Relaxed structures: ScFeO3

In ScFeO3, every Sc atom was replaced by Ti, Sb or La. Each began in the structure of ScFeO3, and the atoms and the lattice relaxed within its symmetry.

ScFeO3 (R3c), spin-polarized, relaxed in PBEsol (VASP):
{"group": "R3c", "cell": {"a": 5.053, "c": 13.266}, "sites": [["Fe", "6a", 0, 0, 0.2125], ["O", "18b", 0.056, 0.3478, 0.2869], ["Sc", "6a", 0, 0, 0.0038]]}

TiFeO3 (R3c), held on the lattice of ScFeO3, spin-polarized, relaxed in PBEsol (VASP):
{"group": "R3c", "cell": {"a": 5.053, "c": 13.266}, "sites": [["Fe", "6a", 0, 0, 0.2791], ["O", "18b", 0.0341, 0.347, 0.0525], ["Ti", "6a", 0, 0, 0.4864]]}
